Trigonal RuNiCoAl3 from first principles

This crystal was built from RuIrCoAl3 (P3m1; itself made from RuAl by substitution) by replacing Ir by Ni.

VASP relaxed the cell in PBEsol, with PBE PAW potentials (Al, Co, Ni, Ru_pv), a 450 eV cutoff, Gaussian smearing of 0.1 eV. A copy was also relaxed with the machine-learned potential MACE-MPA-0.

Computing times, on virtual CPUs of a shared server
Method | k-points | One run
PBEsol (VASP) | 11×11×8 | 92 s on 1 CPU
r2SCAN (VASP) | 11×11×8 | 3.1 min on 2 CPUs
MACE-MPA-0 | n/a | under 1 s on 1 CPU
One run is the wall time to compute the 6-atom cell from scratch, at fixed geometry with those k-points, plus any analysis of its bands, orbitals and charges, which differs between methods.

The properties listed below are for a state with no moment on Co or Ni. The plasma energy is the unscreened one, from the bands' slopes on the Fermi surface, which was sampled on a fine grid of its own, and not on the k-mesh. It is not the plasmon's energy, which is shifted by transitions between bands. Among metals that have been measured, Drude fits to optical data mostly come within 10% of such values for simple and noble metals. They are up to about 40% lower for transition metals and their compounds, and lower still for strongly correlated ones. The mean over directions is a root mean square. The product ρλ of resistivity and mean free path follows from the Fermi surface alone, which was sampled on a fine grid of its own, and not on the k-mesh. It assumes one mean free path λ for all electrons, and gives neither ρ nor λ by itself. The smaller it is, the less resistivity a thin film's or wire's surfaces add. As a guide to real films it is rough: among metals that have been measured, fits to resistivity against thickness match it for some, and are larger for most, at times tenfold. The mean over directions is a harmonic one.

Method | Formation energy (eV/atom) | Volume per atom (Å³) | Drude plasma energy (mean over directions), in eV | Resistivity times mean free path, ρλ (mean over directions), in 10⁻¹⁶ Ω m²
PBEsol | −0.655 | 12.08 | 4.35 | 13.4
MACE-MPA-0 | −0.640 | 12.48 | n/a | n/a

It has no band gap in PBEsol, and the states at the Fermi level are mainly Co d, Ru d and Ni d.

At 0 K, MACE-MPA-0 finds no imaginary vibration in a supercell of 48 atoms.

data_RuNiCoAl3
_symmetry_space_group_name_H-M 'P3m1'
_symmetry_Int_Tables_number 156
_cell_length_a 4.087
_cell_length_b 4.087
_cell_length_c 5.011
_cell_angle_alpha 90
_cell_angle_beta 90
_cell_angle_gamma 120
loop_
_atom_site_label
_atom_site_fract_x
_atom_site_fract_y
_atom_site_fract_z
Al1 0 0 0.9954
Al2 0.3333 0.6667 0.6626
Al3 0.6667 0.3333 0.3426
Co1 0 0 0.5021
Ru1 0.3333 0.6667 0.1645
Ni1 0.6667 0.3333 0.8329